Relaxed structures: Ca2MgRuO6

One point defect at a time was put into Ca2MgRuO6: Ru vacancy; Mg-on-Ru antisite. The perfect cell has 40 atoms. Its lattice was held, and the atoms relaxed.

A neutral Ru vacancy in Ca2MgRuO6 (C2/m), 40-atom cell, spin-polarized, relaxed in r2SCAN:
{"group": "C2/m", "cell": {"a": 10.953, "b": 10.886, "c": 9.356, "beta": 125.27}, "sites": [["Ca", "4i", 0.1034, 0, 0.2431], ["Ca", "4i", 0.1529, 0.5, 0.2915], ["Ca", "8j", 0.1113, 0.2113, 0.7281], ["Mg", "4f", 0.25, 0.25, 0.5], ["Mg", "4i", 0.2436, 0.5, 0.9734], ["O", "4i", 0.1712, 0.5, 0.726], ["O", "4i", 0.1855, 0, 0.7787], ["O", "8j", 0.0827, 0.3736, 0.439], ["O", "8j", 0.0906, 0.3732, 0.9434], ["O", "8j", 0.0962, 0.131, 0.9579], ["O", "8j", 0.1138, 0.1133, 0.4592], ["O", "8j", 0.1641, 0.2539, 0.2383], ["Ru", "2d", 0, 0.5, 0.5], ["Ru", "4g", 0, 0.2583, 0]]}

A neutral Ru vacancy in Ca2MgRuO6 (C2/m), 40-atom cell, spin-polarized, relaxed in PBEsol:
{"group": "C2/m", "cell": {"a": 10.918, "b": 10.851, "c": 9.32, "beta": 125.09}, "sites": [["Ca", "4i", 0.096, 0, 0.2535], ["Ca", "4i", 0.173, 0.5, 0.3044], ["Ca", "8j", 0.1084, 0.2011, 0.7184], ["Mg", "4f", 0.25, 0.25, 0.5], ["Mg", "4i", 0.2402, 0.5, 0.9671], ["O", "4i", 0.178, 0.5, 0.7213], ["O", "4i", 0.183, 0, 0.7865], ["O", "8j", 0.077, 0.3776, 0.4312], ["O", "8j", 0.0847, 0.3721, 0.9376], ["O", "8j", 0.0955, 0.1319, 0.9575], ["O", "8j", 0.119, 0.1208, 0.4699], ["O", "8j", 0.165, 0.251, 0.2353], ["Ru", "2d", 0, 0.5, 0.5], ["Ru", "4g", 0, 0.2588, 0]]}

A neutral Mg-on-Ru antisite in Ca2MgRuO6 (C2/m), 40-atom cell, spin-polarized, relaxed in r2SCAN:
{"group": "C2/m", "cell": {"a": 10.953, "b": 10.886, "c": 9.356, "beta": 125.27}, "sites": [["Ca", "4i", 0.1031, 0, 0.2514], ["Ca", "4i", 0.151, 0.5, 0.28], ["Ca", "8j", 0.1114, 0.226, 0.7374], ["Mg", "2c", 0, 0, 0.5], ["Mg", "4f", 0.25, 0.25, 0.5], ["Mg", "4i", 0.2445, 0.5, 0.9835], ["O", "4i", 0.1706, 0, 0.7655], ["O", "4i", 0.1722, 0.5, 0.7303], ["O", "8j", 0.0854, 0.3789, 0.4414], ["O", "8j", 0.0863, 0.3728, 0.9377], ["O", "8j", 0.0974, 0.1317, 0.9592], ["O", "8j", 0.1088, 0.1256, 0.4568], ["O", "8j", 0.164, 0.2543, 0.2349], ["Ru", "2d", 0, 0.5, 0.5], ["Ru", "4g", 0, 0.2571, 0]]}

A neutral Mg-on-Ru antisite in Ca2MgRuO6 (C2/m), 40-atom cell, spin-polarized, relaxed in PBEsol:
{"group": "C2/m", "cell": {"a": 10.918, "b": 10.851, "c": 9.32, "beta": 125.09}, "sites": [["Ca", "4i", 0.1027, 0, 0.2519], ["Ca", "4i", 0.1508, 0.5, 0.28], ["Ca", "8j", 0.1107, 0.2253, 0.7369], ["Mg", "2c", 0, 0, 0.5], ["Mg", "4f", 0.25, 0.25, 0.5], ["Mg", "4i", 0.2447, 0.5, 0.9832], ["O", "4i", 0.1714, 0, 0.7651], ["O", "4i", 0.1738, 0.5, 0.7296], ["O", "8j", 0.0841, 0.3788, 0.4388], ["O", "8j", 0.0862, 0.3732, 0.9369], ["O", "8j", 0.096, 0.1315, 0.9568], ["O", "8j", 0.1079, 0.1256, 0.4549], ["O", "8j", 0.1651, 0.2549, 0.2343], ["Ru", "2d", 0, 0.5, 0.5], ["Ru", "4g", 0, 0.2572, 0]]}
